Relaxed structures: HfTiO4

In HfTiO4, one Ti atom in 6 was replaced by Nb or Sn. All runs used one cell of 36 atoms, in which the atoms and the lattice relaxed.

Nb substituting for Ti in HfTiO4 (I41md), 1 in 6, spin-polarized, relaxed in r2SCAN (VASP):
36
Lattice="-4.7215 4.7215 0 4.7358 4.7358 0 -0.0071 -4.7287 -9.3062" pbc="T T T"
Ti 2.368 2.368 -9.268
O 0.914 -0.914 -9.239
O -0.914 0.914 -9.239
O -1.445 -1.445 -7.834
Ti 0 0 -7.784
O 1.445 1.445 -7.834
Hf 0.007 4.729 -7.756
O -3.275 1.446 -7.716
O -1.446 3.275 -7.716
O 0.926 -0.926 -6.27
O -0.926 0.926 -6.27
O 3.82 0.916 -6.151
Nb -2.361 2.361 -6.182
Hf 2.368 2.368 -6.202
O 0.916 3.82 -6.151
O -3.289 1.433 -4.702
O -1.433 3.289 -4.702
Hf 0 0 -4.627
O 1.453 1.453 -4.592
O 3.283 3.283 -4.592
Ti 0.007 4.729 -4.64
O 0.937 3.799 -3.163
O -0.923 5.659 -3.163
Ti 2.368 2.368 -3.121
O -0.911 0.911 -3.034
Hf -2.361 2.361 -3.022
O -3.81 3.81 -3.034
O 1.435 1.435 -1.635
O 3.3 3.3 -1.635
Hf 0.007 4.729 -1.553
Ti 0 0 -1.54
O -1.445 3.277 -1.465
O 1.459 6.181 -1.465
O -0.925 0.925 -0.079
Hf 2.368 2.368 -0.057
O -3.797 3.797 -0.079

Nb substituting for Ti in HfTiO4 (I41md), 1 in 6, spin-polarized, relaxed in PBEsol (VASP):
36
Lattice="-4.7146 4.7146 0 4.7287 4.7287 0 -0.0071 -4.7216 -9.2655" pbc="T T T"
O 0.912 -0.912 -9.196
O -0.912 0.912 -9.196
Ti 2.364 2.364 -9.22
O -1.436 -1.436 -7.795
Ti 0 0 -7.751
O 1.436 1.436 -7.795
O -3.269 1.445 -7.678
O -1.445 3.269 -7.678
Hf 0.007 4.722 -7.723
O 0.929 -0.929 -6.246
O -0.929 0.929 -6.246
Nb -2.357 2.357 -6.157
Hf 2.364 2.364 -6.173
O 3.815 0.913 -6.113
O 0.913 3.815 -6.113
O -3.286 1.428 -4.689
O -1.428 3.286 -4.689
Hf 0 0 -4.602
O 1.45 1.45 -4.571
O 3.278 3.278 -4.571
Ti 0.007 4.722 -4.615
O 0.932 3.797 -3.166
O -0.918 5.647 -3.166
Ti 2.364 2.364 -3.107
O -0.911 0.911 -3.021
Hf -2.357 2.357 -3.005
O -3.803 3.803 -3.021
O 1.434 1.434 -1.635
O 3.295 3.295 -1.635
Hf 0.007 4.722 -1.551
Ti 0 0 -1.524
O -1.441 3.274 -1.456
O 1.455 6.17 -1.456
O -0.924 0.924 -0.078
Hf 2.364 2.364 -0.064
O -3.791 3.791 -0.078

Sn substituting for Ti in HfTiO4 (I41md), 1 in 6, relaxed in r2SCAN (VASP):
36
Lattice="-4.7257 4.7257 0 4.7322 4.7322 0 -0.0033 -4.729 -9.3155" pbc="T T T"
Ti 2.366 2.366 -9.299
O 0.907 -0.907 -9.242
O -0.907 0.907 -9.242
O -1.441 -1.441 -7.834
Ti 0 0 -7.796
O -3.296 1.43 -7.777
O 1.441 1.441 -7.834
O -1.43 3.296 -7.777
Hf 0.003 4.729 -7.775
O 0.9 -0.9 -6.276
O -0.9 0.9 -6.276
Sn -2.363 2.363 -6.215
Hf 2.366 2.366 -6.209
O 3.822 0.91 -6.138
O 0.91 3.822 -6.138
Ti 0.003 4.729 -4.658
Hf 0 0 -4.633
O -3.318 1.408 -4.645
O 1.457 1.457 -4.587
O -1.408 3.318 -4.645
O 3.276 3.276 -4.587
O 0.934 3.798 -3.164
O -0.928 5.66 -3.164
Ti 2.366 2.366 -3.129
O -0.91 0.91 -3.022
Hf -2.363 2.363 -3.046
O -3.816 3.816 -3.022
Ti 0 0 -1.551
O 1.436 1.436 -1.647
O 3.297 3.297 -1.647
Hf 0.003 4.729 -1.564
O -1.448 3.277 -1.453
O 1.455 6.181 -1.453
O -0.929 0.929 -0.088
Hf 2.366 2.366 -0.057
O -3.797 3.797 -0.088

Sn substituting for Ti in HfTiO4 (I41md), 1 in 6, relaxed in PBEsol (VASP):
36
Lattice="-4.7201 4.7201 0 4.7286 4.7286 0 -0.0043 -4.7243 -9.2809" pbc="T T T"
Ti 2.364 2.364 -9.259
O 0.906 -0.906 -9.205
O -0.906 0.906 -9.205
O -1.44 -1.44 -7.809
Ti 0 0 -7.769
O -3.293 1.427 -7.755
O 1.44 1.44 -7.809
O -1.427 3.293 -7.755
Hf 0.004 4.724 -7.746
O 0.896 -0.896 -6.256
O -0.896 0.896 -6.256
Sn -2.36 2.36 -6.191
Hf 2.364 2.364 -6.187
O 3.819 0.91 -6.112
O 0.91 3.819 -6.112
Hf 0 0 -4.611
O -3.318 1.402 -4.621
O 1.456 1.456 -4.568
O -1.402 3.318 -4.621
O 3.273 3.273 -4.568
Ti 0.004 4.724 -4.638
O 0.935 3.794 -3.156
O -0.926 5.655 -3.156
Ti 2.364 2.364 -3.118
O -0.908 0.908 -3.005
Hf -2.36 2.36 -3.03
O -3.812 3.812 -3.005
O 1.434 1.434 -1.649
O 3.295 3.295 -1.649
Hf 0.004 4.724 -1.563
Ti 0 0 -1.539
O -1.445 3.275 -1.44
O 1.454 6.174 -1.44
O -0.928 0.928 -0.092
Hf 2.364 2.364 -0.066
O -3.792 3.792 -0.092
